Relaxed structures: ZrPtSSe3

In ZrPtSSe3, a fraction x of the Se atoms was replaced by Te. Every composition used one cell of 12 atoms with 6 of these sites, and the atoms and the lattice relaxed.

ZrPtSTeSe2 (Cm), relaxed in rVV10:
{"group": "Cm", "cell": {"a": 12.126, "b": 7.622, "c": 8.738, "beta": 133.89}, "sites": [["Pt", "2a", 0.0081, 0, 0.5318], ["Pt", "2a", 0.0112, 0.5, 0.5263], ["S", "4b", 0.4474, 0.2442, 0.6462], ["Se", "2a", 0.2106, 0, 0.1703], ["Se", "2a", 0.3215, 0, 0.8442], ["Se", "4b", 0.0333, 0.2449, 0.3567], ["Te", "2a", 0.1972, 0.5, 0.1783], ["Te", "2a", 0.3381, 0.5, 0.8443], ["Zr", "4b", 0.2259, 0.2406, 0.9496]]}

Zr2Pt2S2Te3Se3 (Cm), relaxed in rVV10:
{"group": "Cm", "cell": {"a": 12.376, "b": 7.581, "c": 8.767, "beta": 133.4}, "sites": [["Pt", "2a", 0.0068, 0, 0.529], ["Pt", "2a", 0.0146, 0.5, 0.5375], ["S", "4b", 0.4561, 0.2441, 0.6568], ["Se", "2a", 0.3145, 0, 0.8315], ["Se", "4b", 0.0247, 0.2512, 0.3513], ["Te", "2a", 0.1921, 0, 0.1716], ["Te", "2a", 0.2049, 0.5, 0.1838], ["Te", "2a", 0.349, 0.5, 0.8467], ["Zr", "4b", 0.2282, 0.2474, 0.9419]]}

Zr2Pt2S2Te5Se (Cm), relaxed in rVV10:
{"group": "Cm", "cell": {"a": 12.491, "b": 7.71, "c": 8.972, "beta": 133.63}, "sites": [["Pt", "4b", 0.2607, 0.2469, 0.5372], ["S", "2a", 0.198, 0, 0.6506], ["S", "2a", 0.2063, 0.5, 0.6515], ["Se", "2a", 0.271, 0, 0.356], ["Te", "2a", 0.2838, 0.5, 0.3527], ["Te", "4b", 0.0906, 0.2511, 0.8475], ["Te", "4b", 0.4487, 0.2478, 0.1721], ["Zr", "2a", 0.4657, 0, 0.931], ["Zr", "2a", 0.4752, 0.5, 0.9446]]}

ZrPtSTe3 (Pm), relaxed in r2SCAN+D3(BJ):
{"group": "Pm", "cell": {"a": 6.14, "b": 3.867, "c": 6.475, "beta": 90.23}, "sites": [["Pt", "1b", 0.9849, 0.5, 0.5375], ["S", "1a", 0.7503, 0, 0.6456], ["Te", "1a", 0.2107, 0, 0.3563], ["Te", "1b", 0.3205, 0.5, 0.8475], ["Te", "1b", 0.7377, 0.5, 0.1777], ["Zr", "1a", 0.9959, 0, 0.9353]]}

ZrPtSTe3 (Pm), relaxed in rVV10:
{"group": "Pm", "cell": {"a": 6.193, "b": 3.928, "c": 6.579, "beta": 90.47}, "sites": [["Pt", "1b", 0.9849, 0.5, 0.4612], ["S", "1a", 0.7472, 0, 0.3506], ["Te", "1a", 0.2137, 0, 0.6472], ["Te", "1b", 0.3244, 0.5, 0.1507], ["Te", "1b", 0.7343, 0.5, 0.8233], ["Zr", "1a", 0.9954, 0, 0.0671]]}
